Relaxed structures: SiO2

In SiO2, a fraction x of the Si atoms was replaced by Sn. Every composition used one cell of 12 atoms with 4 of these sites, and the atoms and the lattice relaxed.

SiO2 (P6322), relaxed in HSE06 (VASP):
{"group": "P6_322", "cell": {"a": 5.093, "c": 8.553}, "sites": [["O", "2c", "1/3", "2/3", 0.25], ["O", "6g", 0, 0.428, 0], ["Si", "4f", "1/3", "2/3", 0.0628]]}

SiO2 (P6322), relaxed in r2SCAN-L (VASP):
{"group": "P6_322", "cell": {"a": 5.013, "c": 8.569}, "sites": [["O", "2c", "1/3", "2/3", 0.25], ["O", "6g", 0, 0.4075, 0], ["Si", "4f", "1/3", "2/3", 0.063]]}

SnSi3O8 (P3), unstable to distortion according to a learned potential, relaxed in HSE06 (VASP):
{"group": "P3", "cell": {"a": 5.221, "c": 8.981}, "sites": [["O", "1b", "1/3", "2/3", 0.2709], ["O", "1c", "2/3", "1/3", 0.7454], ["O", "3d", 0.0002, 0.5391, 0.5087], ["O", "3d", 0.3843, 0.0348, 0.9862], ["Si", "1b", "1/3", "2/3", 0.4491], ["Si", "1c", "2/3", "1/3", 0.5669], ["Si", "1c", "2/3", "1/3", 0.9239], ["Sn", "1b", "1/3", "2/3", 0.0591]]}

SnSi3O8 (P3), unstable to distortion according to a learned potential, relaxed in r2SCAN-L (VASP):
{"group": "P3", "cell": {"a": 5.15, "c": 9.017}, "sites": [["O", "1b", "1/3", "2/3", 0.2715], ["O", "1c", "2/3", "1/3", 0.7453], ["O", "3d", 0.0002, 0.5646, 0.509], ["O", "3d", 0.3711, 0.0373, 0.9857], ["Si", "1b", "1/3", "2/3", 0.4493], ["Si", "1c", "2/3", "1/3", 0.5673], ["Si", "1c", "2/3", "1/3", 0.9231], ["Sn", "1b", "1/3", "2/3", 0.0595]]}

SnSiO4 (P63), unstable to distortion according to a learned potential, relaxed in HSE06 (VASP):
{"group": "P6_3", "cell": {"a": 5.382, "c": 9.36}, "sites": [["O", "2b", "1/3", "2/3", 0.2651], ["O", "6c", 0.034, 0.6306, 0.4957], ["Si", "2b", "1/3", "2/3", 0.4363], ["Sn", "2b", "1/3", "2/3", 0.0615]]}

SnSiO4 (P63), unstable to distortion according to a learned potential, relaxed in r2SCAN (VASP):
{"group": "P6_3", "cell": {"a": 5.327, "c": 9.394}, "sites": [["O", "2b", "1/3", "2/3", 0.2653], ["O", "6c", 0.0357, 0.6428, 0.4956], ["Si", "2b", "1/3", "2/3", 0.4361], ["Sn", "2b", "1/3", "2/3", 0.0617]]}

SnSiO4 (P63), unstable to distortion according to a learned potential, relaxed in r2SCAN-L (VASP):
{"group": "P6_3", "cell": {"a": 5.285, "c": 9.392}, "sites": [["O", "2b", "1/3", "2/3", 0.2652], ["O", "6c", 0.0374, 0.6525, 0.4959], ["Si", "2b", "1/3", "2/3", 0.4359], ["Sn", "2b", "1/3", "2/3", 0.0611]]}

Sn3SiO8 (P3), unstable to distortion according to a learned potential, relaxed in PBEsol (GPAW):
{"group": "P3", "cell": {"a": 5.469, "c": 9.897}, "sites": [["O", "1b", "1/3", "2/3", 0.2701], ["O", "1c", "2/3", "1/3", 0.7426], ["O", "3d", 0.0331, 0.6288, 0.4896], ["O", "3d", 0.3374, 0.0009, 0.0076], ["Si", "1b", "1/3", "2/3", 0.434], ["Sn", "1b", "1/3", "2/3", 0.0768], ["Sn", "1c", "2/3", "1/3", 0.5495], ["Sn", "1c", "2/3", "1/3", 0.9355]]}

Sn3SiO8 (P3), unstable to distortion according to a learned potential, relaxed in r2SCAN (VASP):
{"group": "P3", "cell": {"a": 5.494, "c": 9.908}, "sites": [["O", "1b", "1/3", "2/3", 0.2714], ["O", "1c", "2/3", "1/3", 0.7424], ["O", "3d", 0.034, 0.6198, 0.4885], ["O", "3d", 0.3418, 0.0008, 0.008], ["Si", "1b", "1/3", "2/3", 0.4337], ["Sn", "1b", "1/3", "2/3", 0.0782], ["Sn", "1c", "2/3", "1/3", 0.5492], ["Sn", "1c", "2/3", "1/3", 0.9354]]}

Sn3SiO8 (P3), unstable to distortion according to a learned potential, relaxed in r2SCAN-L (VASP):
{"group": "P3", "cell": {"a": 5.462, "c": 9.924}, "sites": [["O", "1b", "1/3", "2/3", 0.2716], ["O", "1c", "2/3", "1/3", 0.7421], ["O", "3d", 0.0354, 0.6288, 0.4886], ["O", "3d", 0.335, 0.001, 0.0082], ["Si", "1b", "1/3", "2/3", 0.4337], ["Sn", "1b", "1/3", "2/3", 0.0782], ["Sn", "1c", "2/3", "1/3", 0.5488], ["Sn", "1c", "2/3", "1/3", 0.9351]]}

SnO2 (P6322), unstable to distortion according to a learned potential, relaxed in HSE06 (VASP):
{"group": "P6_322", "cell": {"a": 5.788, "c": 10.246}, "sites": [["O", "2c", "1/3", "2/3", 0.25], ["O", "6g", 0, 0.3763, 0], ["Sn", "4f", "1/3", "2/3", 0.0637]]}

SnO2 (P6322), unstable to distortion according to a learned potential, relaxed in PBEsol (GPAW):
{"group": "P6_322", "cell": {"a": 5.663, "c": 10.287}, "sites": [["O", "2c", "1/3", "2/3", 0.25], ["O", "6g", 0, 0.3549, 0], ["Sn", "4f", "1/3", "2/3", 0.064]]}

SnO2 (P6322), unstable to distortion according to a learned potential, relaxed in r2SCAN (VASP):
{"group": "P6_322", "cell": {"a": 5.71, "c": 10.315}, "sites": [["O", "2c", "1/3", "2/3", 0.25], ["O", "6g", 0, 0.3619, 0], ["Sn", "4f", "1/3", "2/3", 0.0642]]}

SnO2 (P6322), unstable to distortion according to a learned potential, relaxed in r2SCAN-L (VASP):
{"group": "P6_322", "cell": {"a": 5.644, "c": 10.346}, "sites": [["O", "2c", "1/3", "2/3", 0.25], ["O", "6g", 0, 0.3504, 0], ["Sn", "4f", "1/3", "2/3", 0.0643]]}
